Tetragonal ZrNbSe4 from first principles

This crystal was derived from ZrTiO4 (P-4m2; itself made from ZrO2 by substitution) by replacing O by Se, then replacing Ti by Nb.

PBEsol: plane-wave DFT (VASP), gave the structure
PET-MAD-S 1.6: machine-learned potential, relaxed for itself

Computing times, on virtual CPUs of a shared server
Method | k-points | One run
PBEsol (VASP) | 8×8×6 | 2.9 min on 1 CPU
LAK (VASP) | 8×8×6 | 4.9 min on 1 CPU
PET-MAD-S 1.6 | n/a | under 1 s on 1 CPU
One run is the wall time to compute the 6-atom cell from scratch, at fixed geometry with those k-points, plus any analysis of its bands, orbitals and charges, which differs between methods.

A machine-learned potential finds that this structure, once disturbed, distorts and gains at least 215 meV per atom. The density of states is a broadened average over interpolated bands, and can be 20% or more from the value at the Fermi level itself.

The crystal is tetragonal, P-4m2 (No. 115), with a = 4.513 Å, c = 6.502 Å. Its sites are Se 2g (0, 1/2, 0.298), 2g (1/2, 0, 0.220); Nb 1c (1/2, 1/2, 1/2); Zr 1a (0, 0, 0).

Method | Formation energy (eV/atom) | Volume per atom (Å³) | Density of states at E_F (states/eV per atom)
PBEsol | −0.733 | 22.08 | 0.85
PET-MAD-S 1.6 | −0.860 | 23.27 | n/a

It has no band gap in PBEsol, and the states at the Fermi level are mainly Nb d. The tight-binding model GFN1-xTB has no result, as it relaxes the crystal to another structure.

At 0 K, PET-MAD-S 1.6 finds it unstable, with imaginary vibration at the zone centre (down to 70i cm⁻¹).